Monoclinic Cs4Co2O5 from first principles

The starting structure is that of Cs4Fe2O5 (C2/c), with Fe replaced by Co.

VASP relaxed the atoms and the lattice in PBE+U, with PBE PAW potentials (O, Co, Cs_sv), a 520 eV cutoff, Gaussian smearing of 0.05 eV, U = 3.32 eV on Co d and 4×4×3 k-points along the computed cell's own vectors. r2SCAN was run once at that geometry, with no U, from the same starting spins. The spins are collinear and spin–orbit coupling is left out, so no moment has an orbital part. An atom's moment is the part within a sphere round it, so the atoms' moments needn't add up to the cell's. In a test, such moments on V to Ni lay typically 0.2 to 0.4 μB from measured ordered moments. In a test, a search of spin orders like the one below ended with antiparallel spins for three in four known antiferromagnets, and with parallel ones for seven in eight ferromagnets.

Computing times, on virtual CPUs of a shared Intel Xeon server
Method | k-points | Work | Runs | Total CPU time
PBE+U (VASP) | 4×4×3 | 1 cell of 22 atoms, relaxed | 14 | 16 h
r2SCAN (VASP) | 4×4×3 | 1 cell of 22 atoms, fixed geometry | 1 | 2.3 h
A total includes any relaxation, mostly from another method's geometry, and further runs for band edges, spin states, other properties or references, whose cells and meshes can differ.

The PBE+U formation energy is against the pure elements, each relaxed by the same method but with no U on Co. It includes the fitted corrections of Wang et al. (2021) that the Materials Project uses: −0.687 eV for each O and −1.638 eV for each Co. In a test on known compounds, such values lay typically 0.05 eV per atom from measured enthalpies, and over 0.18 in one case of ten. It doesn't show whether the crystal is stable against other compounds.

The crystal is monoclinic (C2/c). Its 22-atom cell in POSCAR format:
Cs4Co2O5
1.0
3.6938 -9.1032 -0.0333
3.6938 9.1032 -0.0333
-2.2678 0 7.5652
O Co Cs
10 4 8
Direct
0.2746 0.9679 0.6527
0.0321 0.7254 0.8473
0.7254 0.0321 0.3473
0.9679 0.2746 0.1527
0.5 0 0
0 0.5 0.5
0.6447 0.8064 0.9728
0.1936 0.3553 0.5272
0.3553 0.1936 0.0272
0.8064 0.6447 0.4728
0.3151 0.9976 0.9083
0.0024 0.6849 0.5917
0.6849 0.0024 0.0917
0.9976 0.3151 0.4083
0.5401 0.4599 0.75
0.4599 0.5401 0.25
0.9871 0.0129 0.75
0.0129 0.9871 0.25
0.4828 0.8461 0.6227
0.1539 0.5172 0.8773
0.5172 0.1539 0.3773
0.8461 0.4828 0.1227

Spin moments in μB, in the same order of atoms:
PBE+U: 0.31 0.31 −0.31 −0.31 0.00 0.00 −0.32 −0.32 0.32 0.32 2.88 2.88 −2.88 −2.88 0.00 0.00 0.00 0.00 0.00 0.00 0.00 0.00
r2SCAN: 0.35 0.35 −0.35 −0.35 0.00 0.00 −0.35 −0.35 0.35 0.35 2.81 2.81 −2.81 −2.81 −0.01 0.01 0.00 0.00 0.00 0.00 0.00 0.00

Property | Method and value
Net spin moment of the 22-atom cell | PBE+U gives 0.00 μB, r2SCAN gives 0.00 μB
Formation energy | PBE+U gives −1.504 eV/atom
Volume | PBE+U gives 23.06 Å³ per atom

In PBE+U the state given has antiparallel spins that cancel, and a gap at the computed k-points. Its spins started with sizes of 4 μB on Co. The crystal was first relaxed from a start with parallel spins, and two other patterns of signs were then tried at that geometry. The lower lay 91 meV per atom of Co below the first state, so it was relaxed in its turn and is the one given. The first had parallel spins, with a net moment of 16.00 μB for this cell. An order that wasn't tried may lie lower. The relaxation kept the symmetry of the atoms and their starting spins. Any distortions of under 0.02 Å were then averaged out.